Crystal record: Ti2I3Br3 (Amm2)

This crystal was modelled from Ti2Cl3Br3 (Amm2) by replacing Cl by I.

The geometry is from rev-vdW-DF2 (VASP, 520 eV cutoff) under symmetry constraints. Values from r2SCAN+D3(BJ) (GPAW) follow a separate relaxation.

Computing times, on virtual CPUs of a shared Intel Xeon server
Method | k-points | One run
rev-vdW-DF2 (VASP) | 7×7×7 | not given
r2SCAN+D3(BJ) (GPAW) | 7×7×7 | 4.7 min on 8 CPUs
HSE06+D3(BJ) (VASP) | 6×6×6 | not given
PBEsol+DMFT (w2dynamics) | 6×6×6 | not given
One run is the wall time to compute the 8-atom cell from scratch, at fixed geometry with those k-points, plus any analysis of its bands, orbitals and charges, which differs between methods. HSE06+D3(BJ) (VASP) takes its exact exchange from every second k-point along each axis. DMFT's k-points and times are for primitive cells, which can have fewer atoms, and one run covers its bands and all the iterations of its loop.

Spin-orbit coupling is left out of the properties listed below, though the crystal holds I. The formation energy's elemental references include the Br2 molecule and the I2 molecule. The density of states is a broadened average over interpolated bands, and can be 20% or more from the value at the Fermi level itself.

The crystal is orthorhombic (Amm2). Its primitive cell in fractional coordinates:
a, b, c = 6.134, 6.894, 6.894 Å; α, β, γ = 119.43°, 90°, 90°
I 0.5 0.3309 0.3309
I 0 0.317 0.9819
I 0 0.9819 0.317
Ti 0.7318 0.9954 0.9954
Ti 0.2682 0.9954 0.9954
Br 0 0.7021 0.7021
Br 0.5 0.9834 0.6817
Br 0.5 0.6817 0.9834

Property | rev-vdW-DF2 | r2SCAN+D3(BJ)
Band gap (eV) | 0.00 | 0.39
Formation energy (eV/atom) | −1.327 | −1.422
Volume per atom (Å³) | 31.74 | 32.18
Density of states at E_F (states/eV per atom) | 0.78 | n/a

It has no band gap in rev-vdW-DF2, and the states at the Fermi level are mainly Ti d. Dynamical mean-field theory (PBEsol+DMFT in w2dynamics; U = 4.6 eV and J = 0.57 eV on Ti d; a static U of 3 eV on Br p and 3 eV on I p) describes the paramagnet at 600 K. Such results depend on U and J, and some true Mott insulators stay metals. The paramagnet is a Fermi liquid. It has a mass enhancement of 1.7 and no large unscreened d moment.